Relaxed structures: Ge2SeTe

Biaxial strain was applied to a sheet of Ge2SeTe in its plane. Positive strain is tensile. Only the atoms relaxed in the strained cells.

A sheet of Ge2SeTe, relaxed in PBEsol (GPAW):
4
Lattice="4.1848 0 0 0 4.0487 0 0 0 15.7761" pbc="T T F"
Te 3.367 0 6.388
Ge 1.435 2.024 6.748
Ge 3.67 0 9.088
Se 1.24 2.024 9.234

A sheet of Ge2SeTe, relaxed in LDA (VASP):
4
Lattice="4.1567 0 0 0 4.0235 0 0 0 15.7761" pbc="T T F"
Te 3.343 0 6.396
Ge 1.427 2.012 6.751
Ge 3.645 0 9.089
Se 1.231 2.012 9.223

A sheet of Ge2SeTe, relaxed in r2SCAN (GPAW) (doubtful: it relaxed to a cell whose proportions differ from the given one's by over 8%):
4
Lattice="4.5417 0 0 0 4.008 0 0 0 15.7761" pbc="T T F"
Te 3.541 0 6.485
Ge 1.641 2.004 6.671
Se 1.253 2.004 9.144
Ge 4.106 0 9.159

A sheet of Ge2SeTe, relaxed in N12-SX (VASP) (doubtful: it relaxed to a cell whose proportions differ from the given one's by over 8%):
4
Lattice="4.4757 0 0 0 3.9911 0 0 0 15.7761" pbc="T T F"
Te 3.507 0 6.48
Ge 1.592 1.996 6.688
Ge 4.04 0 9.145
Se 1.248 1.996 9.146

A sheet of Ge2SeTe, relaxed in HSE06 (VASP):
4
Lattice="4.4857 0 0 0 4.0257 0 0 0 15.7761" pbc="T T F"
Te 3.514 0 6.479
Ge 1.603 2.013 6.678
Se 1.25 2.013 9.149
Ge 4.043 0 9.152

A sheet of Ge2SeTe, relaxed in vdW-DF-cx (SIESTA):
4
Lattice="4.3255 0 0 0 4.1286 0 0 0 15.7761" pbc="T T F"
Te 3.453 0 6.383
Ge 1.497 2.064 6.7
Ge 3.822 0 9.134
Se 1.266 2.064 9.243

A sheet of Ge2SeTe, -1.5% biaxial strain in its plane, relaxed in PBEsol (GPAW):
4
Lattice="4.1213 0 0 0 3.9885 0 0 0 15.7761" pbc="T T F"
Te 3.338 0 6.364
Ge 1.402 1.994 6.764
Ge 3.581 0 9.079
Se 1.243 1.994 9.253

A sheet of Ge2SeTe, -1.5% biaxial strain in its plane, relaxed in LDA (VASP):
4
Lattice="4.094 0 0 0 3.9649 0 0 0 15.7761" pbc="T T F"
Te 3.316 0 6.37
Ge 1.398 1.982 6.767
Ge 3.555 0 9.079
Se 1.232 1.982 9.242

A sheet of Ge2SeTe, -1.5% biaxial strain in its plane, relaxed in N12-SX (VASP) (doubtful: it relaxed to a cell whose proportions differ from the given one's by over 8%):
4
Lattice="4.3979 0 0 0 3.9354 0 0 0 15.7761" pbc="T T F"
Te 3.471 0 6.451
Ge 1.546 1.968 6.708
Ge 3.942 0 9.131
Se 1.247 1.968 9.17

A sheet of Ge2SeTe, -1.5% biaxial strain in its plane, relaxed in HSE06 (VASP):
4
Lattice="4.4193 0 0 0 3.9649 0 0 0 15.7761" pbc="T T F"
Te 3.482 0 6.456
Ge 1.563 1.982 6.69
Ge 3.96 0 9.145
Se 1.251 1.982 9.168

A sheet of Ge2SeTe, -1.5% biaxial strain in its plane, relaxed in vdW-DF-cx (SIESTA):
4
Lattice="4.2613 0 0 0 4.0648 0 0 0 15.7761" pbc="T T F"
Te 3.423 0 6.355
Ge 1.467 2.032 6.716
Ge 3.738 0 9.124
Se 1.261 2.032 9.264

A sheet of Ge2SeTe, -0.75% biaxial strain in its plane, relaxed in PBEsol (GPAW):
4
Lattice="4.1527 0 0 0 4.0189 0 0 0 15.7761" pbc="T T F"
Te 3.353 0 6.376
Ge 1.418 2.009 6.756
Ge 3.626 0 9.084
Se 1.241 2.009 9.243

A sheet of Ge2SeTe, -0.75% biaxial strain in its plane, relaxed in LDA (VASP):
4
Lattice="4.1251 0 0 0 3.9951 0 0 0 15.7761" pbc="T T F"
Te 3.329 0 6.384
Ge 1.411 1.998 6.758
Ge 3.601 0 9.085
Se 1.232 1.998 9.232

A sheet of Ge2SeTe, -0.75% biaxial strain in its plane, relaxed in N12-SX (VASP) (doubtful: it relaxed to a cell whose proportions differ from the given one's by over 8%):
4
Lattice="4.4314 0 0 0 3.9654 0 0 0 15.7761" pbc="T T F"
Te 3.485 0 6.465
Ge 1.565 1.983 6.698
Ge 3.986 0 9.138
Se 1.247 1.983 9.159

A sheet of Ge2SeTe, -0.75% biaxial strain in its plane, relaxed in HSE06 (VASP):
4
Lattice="4.4529 0 0 0 3.9951 0 0 0 15.7761" pbc="T T F"
Te 3.498 0 6.468
Ge 1.583 1.998 6.684
Ge 4.003 0 9.149
Se 1.251 1.998 9.158

A sheet of Ge2SeTe, -0.75% biaxial strain in its plane, relaxed in vdW-DF-cx (SIESTA):
4
Lattice="4.2938 0 0 0 4.0957 0 0 0 15.7761" pbc="T T F"
Te 3.434 0 6.369
Ge 1.484 2.048 6.708
Ge 3.783 0 9.129
Se 1.263 2.048 9.253

A sheet of Ge2SeTe, +0.75% biaxial strain in its plane, relaxed in PBEsol (GPAW):
4
Lattice="4.2155 0 0 0 4.0796 0 0 0 15.7761" pbc="T T F"
Te 3.381 0 6.4
Ge 1.45 2.04 6.741
Ge 3.713 0 9.093
Se 1.239 2.04 9.225

A sheet of Ge2SeTe, +0.75% biaxial strain in its plane, relaxed in LDA (VASP):
4
Lattice="4.1875 0 0 0 4.0554 0 0 0 15.7761" pbc="T T F"
Te 3.358 0 6.408
Ge 1.443 2.028 6.744
Ge 3.687 0 9.094
Se 1.23 2.028 9.214

A sheet of Ge2SeTe, +0.75% biaxial strain in its plane, relaxed in N12-SX (VASP) (doubtful: it relaxed to a cell whose proportions differ from the given one's by over 8%):
4
Lattice="4.4984 0 0 0 4.0253 0 0 0 15.7761" pbc="T T F"
Te 3.516 0 6.491
Ge 1.607 2.013 6.681
Se 1.247 2.013 9.136
Ge 4.07 0 9.151

A sheet of Ge2SeTe, +0.75% biaxial strain in its plane, relaxed in HSE06 (VASP):
4
Lattice="4.5202 0 0 0 4.0554 0 0 0 15.7761" pbc="T T F"
Te 3.53 0 6.492
Ge 1.622 2.028 6.671
Se 1.251 2.028 9.138
Ge 4.087 0 9.158

A sheet of Ge2SeTe, +0.75% biaxial strain in its plane, relaxed in vdW-DF-cx (SIESTA):
4
Lattice="4.3587 0 0 0 4.1576 0 0 0 15.7761" pbc="T T F"
Te 3.464 0 6.4
Ge 1.517 2.079 6.687
Ge 3.868 0 9.145
Se 1.266 2.079 9.227

A sheet of Ge2SeTe, +1.5% biaxial strain in its plane, relaxed in PBEsol (GPAW):
4
Lattice="4.2468 0 0 0 4.11 0 0 0 15.7761" pbc="T T F"
Te 3.395 0 6.411
Ge 1.468 2.055 6.734
Ge 3.756 0 9.098
Se 1.237 2.055 9.216

A sheet of Ge2SeTe, +1.5% biaxial strain in its plane, relaxed in LDA (VASP):
4
Lattice="4.2187 0 0 0 4.0856 0 0 0 15.7761" pbc="T T F"
Te 3.372 0 6.419
Ge 1.46 2.043 6.738
Ge 3.73 0 9.097
Se 1.228 2.043 9.205

A sheet of Ge2SeTe, +1.5% biaxial strain in its plane, relaxed in r2SCAN (GPAW) (doubtful: it relaxed to a cell whose proportions differ from the given one's by over 8%):
4
Lattice="4.6147 0 0 0 4.0666 0 0 0 15.7761" pbc="T T F"
Te 3.576 0 6.513
Ge 1.685 2.033 6.657
Se 1.256 2.033 9.121
Ge 4.192 0 9.169

A sheet of Ge2SeTe, +1.5% biaxial strain in its plane, relaxed in N12-SX (VASP) (doubtful: it relaxed to a cell whose proportions differ from the given one's by over 8%):
4
Lattice="4.5318 0 0 0 4.0553 0 0 0 15.7761" pbc="T T F"
Te 3.53 0 6.507
Ge 1.628 2.028 6.671
Se 1.248 2.028 9.123
Ge 4.111 0 9.158

A sheet of Ge2SeTe, +1.5% biaxial strain in its plane, relaxed in HSE06 (VASP):
4
Lattice="4.5539 0 0 0 4.0856 0 0 0 15.7761" pbc="T T F"
Te 3.546 0 6.506
Ge 1.643 2.043 6.664
Se 1.253 2.043 9.127
Ge 4.127 0 9.163

A sheet of Ge2SeTe, +1.5% biaxial strain in its plane, relaxed in vdW-DF-cx (SIESTA):
4
Lattice="4.3911 0 0 0 4.1886 0 0 0 15.7761" pbc="T T F"
Te 3.482 0 6.412
Ge 1.534 2.094 6.683
Ge 3.907 0 9.146
Se 1.267 2.094 9.218
